PdHBr6 (C2/m)

This crystal was derived from PdHF6 (C2/m) by replacing F by Br.

Method
The geometry is from r2SCAN+D3(BJ) (VASP, 520 eV cutoff) under symmetry constraints. Single-point runs followed with the hybrid HSE06+D3(BJ) (VASP) and rMS-RPBEl (VASP). Values from rev-vdW-DF2 (Quantum ESPRESSO) follow a separate relaxation.

Computing times, on virtual CPUs of a shared Intel Xeon server
Method | k-points | One run
r2SCAN+D3(BJ) (VASP) | 7×7×6 | not given
r2SCAN+D3(BJ) (GPAW) | 7×7×6 | 6.3 min on 8 CPUs
rev-vdW-DF2 (Quantum ESPRESSO) | 7×7×6 | not given
rMS-RPBEl (VASP) | 7×7×6 | not given
HSE06+D3(BJ) (VASP) | 6×6×6 | not given
PBEsol+DMFT (w2dynamics) | 6×6×6 | not given
One run is the wall time to compute the 8-atom cell from scratch, at fixed geometry with those k-points, plus any analysis of its bands, orbitals and charges, which differs between methods. HSE06+D3(BJ) (VASP) takes its exact exchange from every second k-point along each axis. DMFT's k-points and times are for primitive cells, which can have fewer atoms, and one run covers its bands and all the iterations of its loop.

A machine-learned potential finds that this structure, once disturbed, distorts and gains at least 54 meV per atom. The formation energy's elemental references include the Br2 molecule. HSE06+D3(BJ) tends to make a metal's bands too wide and its moments too large, so a GGA is often nearer to measurement. rMS-RPBEl is a regularised meta-GGA “made simple”, meant for molecules on metals. The density of states is a broadened average over interpolated bands, and can be 20% or more from the value at the Fermi level itself.

Structure
data_PdHBr6
_symmetry_space_group_name_H-M 'C2/m'
_symmetry_Int_Tables_number 12
_cell_length_a 6.511
_cell_length_b 11.451
_cell_length_c 6.318
_cell_angle_alpha 90
_cell_angle_beta 118.02
_cell_angle_gamma 90
loop_
_atom_site_label
_atom_site_fract_x
_atom_site_fract_y
_atom_site_fract_z
H1 0 0 0.5
Br1 0.771 0 0.2226
Br2 0.2482 0.1584 0.261
Pd1 0 0 0

Properties
Formation energy (eV/atom): r2SCAN+D3(BJ) gives −0.339, rev-vdW-DF2 gives −0.332
Volume per atom (Å³): r2SCAN+D3(BJ) gives 25.99, rev-vdW-DF2 gives 25.96
Density of states at E_F (states/eV per atom): r2SCAN+D3(BJ) gives 0.68, HSE06+D3(BJ) gives 0.36, rev-vdW-DF2 gives 0.86, rMS-RPBEl gives 0.61

It has no band gap in r2SCAN+D3(BJ), and the states at the Fermi level are mainly Br p. It has none in HSE06+D3(BJ) either. Local-orbital vdW-DF in the program SIESTA disagrees on the volume per atom, giving 29.49 Å³. Dynamical mean-field theory (PBEsol+DMFT in w2dynamics; U = 5.2 eV and J = 0.7 eV on Pd d; a static U of 3 eV on Br p) describes the paramagnet at 600 K. Such results depend on U and J, and some true Mott insulators stay metals. The paramagnet is a Fermi liquid. It has a mass enhancement of 1.0 and no large unscreened d moment.